Relaxed structures: LuPt5

In LuPt5, every Lu atom was replaced by Ca, Sc, La or Yb. Each began in the structure of LuPt5, and the atoms and the lattice relaxed within its symmetry.

LuPt5 (P6/mmm), unstable to distortion according to a learned potential, relaxed in vdW-DF-cx (SIESTA):
{"group": "P6/mmm", "cell": {"a": 5.251, "c": 4.449}, "sites": [["Lu", "1a", 0, 0, 0], ["Pt", "2c", "1/3", "2/3", 0], ["Pt", "3g", 0, 0.5, 0.5]]}

ScPt5 (P6/mmm), unstable to distortion according to a learned potential, relaxed in PBEsol (VASP):
{"group": "P6/mmm", "cell": {"a": 5.192, "c": 4.428}, "sites": [["Pt", "2c", "1/3", "2/3", 0], ["Pt", "3g", 0, 0.5, 0.5], ["Sc", "1a", 0, 0, 0]]}

ScPt5 (P6/mmm), unstable to distortion according to a learned potential, relaxed in vdW-DF-cx (SIESTA):
{"group": "P6/mmm", "cell": {"a": 5.21, "c": 4.458}, "sites": [["Pt", "2c", "1/3", "2/3", 0], ["Pt", "3g", 0, 0.5, 0.5], ["Sc", "1a", 0, 0, 0]]}

YbPt5 (P6/mmm), relaxed in PBEsol (VASP):
{"group": "P6/mmm", "cell": {"a": 5.279, "c": 4.367}, "sites": [["Pt", "2c", "1/3", "2/3", 0], ["Pt", "3g", 0, 0.5, 0.5], ["Yb", "1a", 0, 0, 0]]}
